Crystal record: Ni2CuPb (P3m1)

Ni2CuPb was built from Ni2CuSn (P3m1; itself made from Ni3Sn by substitution) by replacing Sn by Pb.

PBE: plane-wave DFT, gave the structure
PET-OMat-S: machine-learned potential, relaxed for itself
r2SCAN: meta-GGA DFT, relaxed for itself

Computing times, on virtual CPUs of a shared Intel Xeon (Granite Rapids) server
Method | k-points | One run
PBE | 9×9×3 | 1.7 min on 2 CPUs
r2SCAN | 9×9×3 | 2.8 min on 1 CPU
PET-OMat-S | n/a | under 1 s on 1 CPU
One run is the wall time to compute the 12-atom cell from scratch, at fixed geometry with those k-points, plus any analysis of its bands, orbitals and charges, which differs between methods.

A machine-learned potential finds that this structure, once disturbed, distorts and gains at least 37 meV per atom. The density of states is a broadened average over interpolated bands, and can be 20% or more from the value at the Fermi level itself. The properties listed below are for a state with no moment on Ni.

The crystal is trigonal, P3m1 (No. 156), with a = 4.327 Å, c = 10.623 Å. Its sites are Ni 1c (2/3, 1/3, 0.9153), 1b (1/3, 2/3, 0.5766), 1c (2/3, 1/3, 0.4119), 1c (2/3, 1/3, 0.1658), 1a (0, 0, 0.2589), 1b (1/3, 2/3, 0.0781); Cu 1b (1/3, 2/3, 0.8323), 1a (0, 0, 0.7594), 1a (0, 0, 0.5013); Pb 1a (0, 0, 0.0120), 1c (2/3, 1/3, 0.6615), 1b (1/3, 2/3, 0.3268).

Formation energy (eV/atom): PBE gives 0.201, PET-OMat-S gives 0.202, r2SCAN gives 0.216
Volume per atom (Å³): PBE gives 14.36, PET-OMat-S gives 14.22, r2SCAN gives 13.78
Density of states within 0.4 eV of E_F (states/eV per atom): PBE gives 0.65, r2SCAN gives 0.58

It has no band gap in PBE, and the states at the Fermi level are mainly Ni d.

At 0 K, PET-OMat-S finds almost no stiffness against one strain. In PBE it is unstable against its elements.